Computed properties of Ta2CrSi2C5 (P3m1)

This crystal was built from Ta2MoSi2C5 (P3m1; itself made from SiC by substitution) by rearranging the Si and Ta atoms into a pattern of space group P3m1, then replacing Mo by Cr. Under PBEsol, the cell relaxed in another spin state than its last run found. The relaxed state has a net moment of 3.4 μB per cell, against 0.4, and lies 0.007 eV per cell lower.

How was it computed?
PBEsol: plane-wave DFT (VASP), gave the structure
PET-OMat-S: machine-learned potential, relaxed for itself
r2SCAN: meta-GGA DFT (VASP), at the PBEsol geometry

Computing times, on virtual CPUs of a shared Intel Xeon server
Method | k-points | One run
PBEsol (VASP) | 12×12×1 | not given
r2SCAN (VASP) | 12×12×1 | not given
SCAN+rVV10 (VASP) | 12×12×1 | not given
HSE06 (VASP) | 12×12×1 | not given
PET-OMat-S | n/a | under 1 s on 1 CPU
PBEsol+DMFT (w2dynamics) | 12×12×2 | 20 min on 8 CPUs
One run is the wall time to compute the 20-atom cell from scratch, at fixed geometry with those k-points, plus any analysis of its bands, orbitals and charges, which differs between methods. HSE06 (VASP) takes its exact exchange from every second k-point along each axis. DMFT's k-points and times are for primitive cells, which can have fewer atoms, and one run covers its bands and all the iterations of its loop.

The formation energy's elemental references include diamond-cubic C. The spins were started parallel, and another order may lie lower.

Where are the atoms?
The crystal is trigonal (P3m1). Its primitive cell in POSCAR format:
Ta2CrSi2C5
1.0
3.1937 0 0
-1.5968 2.7658 0
0 0 26.9194
C Si Ta Cr
10 4 4 2
Direct
0.3333 0.6667 0.4748
0.3333 0.6667 0.9911
0 0 0.1806
0 0 0.6606
0.6667 0.3333 0.0842
0.6667 0.3333 0.5684
0.3333 0.6667 0.2722
0.3333 0.6667 0.77
0.6667 0.3333 0.3636
0.6667 0.3333 0.881
0.6667 0.3333 0.0124
0.6667 0.3333 0.4975
0.6667 0.3333 0.2933
0.3333 0.6667 0.1997
0.6667 0.3333 0.8034
0.3333 0.6667 0.6931
0.3333 0.6667 0.3964
0.3333 0.6667 0.9111
0 0 0.1067
0 0 0.59

What does the calculation predict?
Property | Method and value
Formation energy (eV/atom) | PET-OMat-S gives 0.106
Spin moment per atom (μB) | r2SCAN gives 0.17
Volume per atom (Å³) | PET-OMat-S gives 12.20
Bulk modulus (GPa) | PET-OMat-S gives 187

Dynamical mean-field theory (PBEsol+DMFT in w2dynamics; U = 4.5 eV and J = 0.7 eV on Cr d) describes the paramagnet at 600 K. Such results depend on U and J. The paramagnet is a metal whose carriers scatter off the localised d electrons of Cr, so no mass enhancement is given. It has unscreened d moments of up to 1.8 μB.

What is known of its stability?
At 0 K, PET-OMat-S finds no imaginary vibration in a supercell of 80 atoms. In PBEsol it is unstable against its elements.